Magnetic moments of Ba2YV3O8 (Cmmm)

The starting structure is Materials Project mp-1047835.

VASP relaxed the atoms and the lattice in PBE+U, with PBE PAW potentials (O, V_pv, Y_sv, Ba_sv_GW), a 520 eV cutoff, Gaussian smearing of 0.05 eV, U = 3.25 eV on V d and 6×6×2 k-points along the computed cell's own vectors. r2SCAN was run once at that geometry, with no U, from the same starting spins. The spins are collinear and spin–orbit coupling is left out, so no moment has an orbital part. An atom's moment is the part within a sphere round it, so the atoms' moments needn't add up to the cell's. In a test, such moments on V to Ni lay typically 0.2 to 0.4 μB from measured ordered moments. In a test, a search of spin orders like the one below ended with antiparallel spins for three in four known antiferromagnets, and with parallel ones for seven in eight ferromagnets.

Computing times, on virtual CPUs of a shared server
Method | k-points | Work | Runs | Total CPU time
PBE+U (VASP) | 6×6×2 | 1 cell of 14 atoms, relaxed | 15 | 8.5 h
r2SCAN (VASP) | 6×6×2 | 1 cell of 14 atoms, fixed geometry | 1 | 2.5 h
A total includes any relaxation, mostly from another method's geometry, and further runs for band edges, spin states, other properties or references, whose cells and meshes can differ.

The relaxed crystal lies within 0.1 Å of the higher symmetry P4/mmm. In a test of crystals so near a higher symmetry, about one in twenty had stopped over 1 meV per atom short of its minimum. In a metal, r2SCAN tends to overstate moments. The PBE+U formation energy is against the pure elements, each relaxed by the same method but with no U on V. It includes the fitted corrections of Wang et al. (2021) that the Materials Project uses: −0.687 eV for each O and −1.700 eV for each V. In a test on known compounds, such values lay typically 0.05 eV per atom from measured enthalpies, and over 0.18 in one case of ten. It doesn't show whether the crystal is stable against other compounds.

Property | Method and value
Net spin moment of the 14-atom cell | PBE+U gives 6.00 μB, r2SCAN gives 5.98 μB
Formation energy | PBE+U gives −2.945 eV/atom
Volume | PBE+U gives 13.63 Å³ per atom

In PBE+U the state given has parallel spins, and no gap or one of under 0.1 eV. Its spins started with sizes of 3 μB on V. The crystal was first relaxed from a start with parallel spins, and two other patterns of signs were then tried at that geometry. The first state was taken further. The nearest other had antiparallel spins that cancel, and lay 17 meV per atom of V above it. An order that wasn't tried may lie lower. While the symmetry was kept, the lowest of these states had partly filled d levels and no gap. So it was relaxed again with no symmetry, which lets the d orbitals fill otherwise. That lowered it by 54 meV per atom, and gave the structure and values here. The orders weren't compared again. Any distortions of under 0.02 Å were then averaged out.

The crystal is orthorhombic, Cmmm (No. 65), with a = 5.619 Å, b = 5.659 Å, c = 11.998 Å. These and the sites are of the conventional cell, and the computed one has 14 atoms.

Element | Site | Position | Spin moment in PBE+U (μB) | Spin moment in r2SCAN (μB)
O | 4e | 1/4, 1/4, 0 | 0.00 | −0.02
O | 4l | 0, 1/2, 0.1833 | 0.00 | −0.01
O | 8m | 1/4, 1/4, 0.3838 | 0.00 | 0.01
V | 2b | 0, 1/2, 0 | 1.83 | 1.77
V | 4l | 0, 1/2, 0.3410 | 1.88 | 1.85
Y | 2d | 0, 0, 1/2 | 0.02 | 0.03
Ba | 4k | 0, 0, 0.1619 | 0.00 | 0.00